Relaxed structures: V7Cr

Biaxial strain was applied to V7Cr in the (001) plane. Positive strain is tensile. The atoms and the rest of the lattice relaxed, so that the only stress is the imposed one.

V7Cr (I4/mmm), -1.5% biaxial strain in the (001) plane, relaxed in r2SCAN (our DFT code):
{"group": "I4/mmm", "cell": {"a": 4.118, "c": 12.063}, "sites": [["Cr", "2b", 0, 0, 0.5], ["V", "2a", 0, 0, 0], ["V", "4e", 0, 0, 0.2486], ["V", "8g", 0, 0.5, 0.1219]]}

V7Cr (I4/mmm), -1.5% biaxial strain in the (001) plane, relaxed in PBEsol (our DFT code):
{"group": "I4/mmm", "cell": {"a": 4.088, "c": 11.951}, "sites": [["Cr", "2b", 0, 0, 0.5], ["V", "2a", 0, 0, 0], ["V", "4e", 0, 0, 0.2491], ["V", "8g", 0, 0.5, 0.1224]]}

V7Cr (I4/mmm), -1.5% biaxial strain in the (001) plane, relaxed in r2SCAN-L (VASP):
{"group": "I4/mmm", "cell": {"a": 4.131, "c": 12.107}, "sites": [["Cr", "2b", 0, 0, 0.5], ["V", "2a", 0, 0, 0], ["V", "4e", 0, 0, 0.2484], ["V", "8g", 0, 0.5, 0.1218]]}

V7Cr (I4/mmm), -1.5% biaxial strain in the (001) plane, relaxed in HSE06 (our DFT code):
{"group": "I4/mmm", "cell": {"a": 4.101, "c": 11.999}, "sites": [["Cr", "2b", 0, 0, 0.5], ["V", "2a", 0, 0, 0], ["V", "4e", 0, 0, 0.2454], ["V", "8g", 0, 0.5, 0.121]]}

V7Cr (I4/mmm), +1.5% biaxial strain in the (001) plane, relaxed in r2SCAN (our DFT code):
{"group": "I4/mmm", "cell": {"a": 4.244, "c": 11.691}, "sites": [["Cr", "2b", 0, 0, 0.5], ["V", "2a", 0, 0, 0], ["V", "4e", 0, 0, 0.2487], ["V", "8g", 0, 0.5, 0.1224]]}

V7Cr (I4/mmm), +1.5% biaxial strain in the (001) plane, relaxed in PBEsol (our DFT code):
{"group": "I4/mmm", "cell": {"a": 4.213, "c": 11.599}, "sites": [["Cr", "2b", 0, 0, 0.5], ["V", "2a", 0, 0, 0], ["V", "4e", 0, 0, 0.2493], ["V", "8g", 0, 0.5, 0.1228]]}

V7Cr (I4/mmm), +1.5% biaxial strain in the (001) plane, relaxed in r2SCAN-L (VASP):
{"group": "I4/mmm", "cell": {"a": 4.257, "c": 11.714}, "sites": [["Cr", "2b", 0, 0, 0.5], ["V", "2a", 0, 0, 0], ["V", "4e", 0, 0, 0.2487], ["V", "8g", 0, 0.5, 0.1224]]}

V7Cr (I4/mmm), +1.5% biaxial strain in the (001) plane, relaxed in HSE06 (our DFT code):
{"group": "I4/mmm", "cell": {"a": 4.226, "c": 11.48}, "sites": [["Cr", "2b", 0, 0, 0.5], ["V", "2a", 0, 0, 0], ["V", "4e", 0, 0, 0.2447], ["V", "8g", 0, 0.5, 0.1221]]}

V7Cr (I4/mmm), +3% biaxial strain in the (001) plane, relaxed in r2SCAN (our DFT code):
{"group": "I4/mmm", "cell": {"a": 4.306, "c": 11.481}, "sites": [["Cr", "2b", 0, 0, 0.5], ["V", "2a", 0, 0, 0], ["V", "4e", 0, 0, 0.2486], ["V", "8g", 0, 0.5, 0.1227]]}

V7Cr (I4/mmm), +3% biaxial strain in the (001) plane, relaxed in PBEsol (our DFT code):
{"group": "I4/mmm", "cell": {"a": 4.275, "c": 11.409}, "sites": [["Cr", "2b", 0, 0, 0.5], ["V", "2a", 0, 0, 0], ["V", "4e", 0, 0, 0.2494], ["V", "8g", 0, 0.5, 0.123]]}

V7Cr (I4/mmm), +3% biaxial strain in the (001) plane, relaxed in r2SCAN-L (VASP):
{"group": "I4/mmm", "cell": {"a": 4.32, "c": 11.506}, "sites": [["Cr", "2b", 0, 0, 0.5], ["V", "2a", 0, 0, 0], ["V", "4e", 0, 0, 0.2484], ["V", "8g", 0, 0.5, 0.1226]]}

V7Cr (I4/mmm), +3% biaxial strain in the (001) plane, relaxed in HSE06 (our DFT code):
{"group": "I4/mmm", "cell": {"a": 4.289, "c": 11.24}, "sites": [["Cr", "2b", 0, 0, 0.5], ["V", "2a", 0, 0, 0], ["V", "4e", 0, 0, 0.2425], ["V", "8g", 0, 0.5, 0.1232]]}

V7Cr (I4/mmm), +3% biaxial strain in the (001) plane, relaxed in LDA (CP2K):
{"group": "I4/mmm", "cell": {"a": 4.232, "c": 11.294}, "sites": [["Cr", "2b", 0, 0, 0.5], ["V", "2a", 0, 0, 0], ["V", "4e", 0, 0, 0.2495], ["V", "8g", 0, 0.5, 0.1231]]}

V7Cr (I4/mmm), +3% biaxial strain in the (001) plane, other dimensions held, relaxed in r2SCAN (our DFT code):
{"group": "I4/mmm", "cell": {"a": 4.306, "c": 11.877}, "sites": [["Cr", "2b", 0, 0, 0.5], ["V", "2a", 0, 0, 0], ["V", "4e", 0, 0, 0.2483], ["V", "8g", 0, 0.5, 0.1221]]}

V7Cr (I4/mmm), +3% biaxial strain in the (001) plane, other dimensions held, relaxed in PBEsol (our DFT code):
{"group": "I4/mmm", "cell": {"a": 4.275, "c": 11.775}, "sites": [["Cr", "2b", 0, 0, 0.5], ["V", "2a", 0, 0, 0], ["V", "4e", 0, 0, 0.249], ["V", "8g", 0, 0.5, 0.1226]]}

V7Cr (I4/mmm), +3% biaxial strain in the (001) plane, other dimensions held, relaxed in r2SCAN-L (VASP):
{"group": "I4/mmm", "cell": {"a": 4.32, "c": 11.909}, "sites": [["Cr", "2b", 0, 0, 0.5], ["V", "2a", 0, 0, 0], ["V", "4e", 0, 0, 0.2487], ["V", "8g", 0, 0.5, 0.1222]]}

V7Cr (I4/mmm), +3% biaxial strain in the (001) plane, other dimensions held, relaxed in HSE06 (our DFT code):
{"group": "I4/mmm", "cell": {"a": 4.289, "c": 11.765}, "sites": [["Cr", "2b", 0, 0, 0.5], ["V", "2a", 0, 0, 0], ["V", "4e", 0, 0, 0.2439], ["V", "8g", 0, 0.5, 0.1214]]}
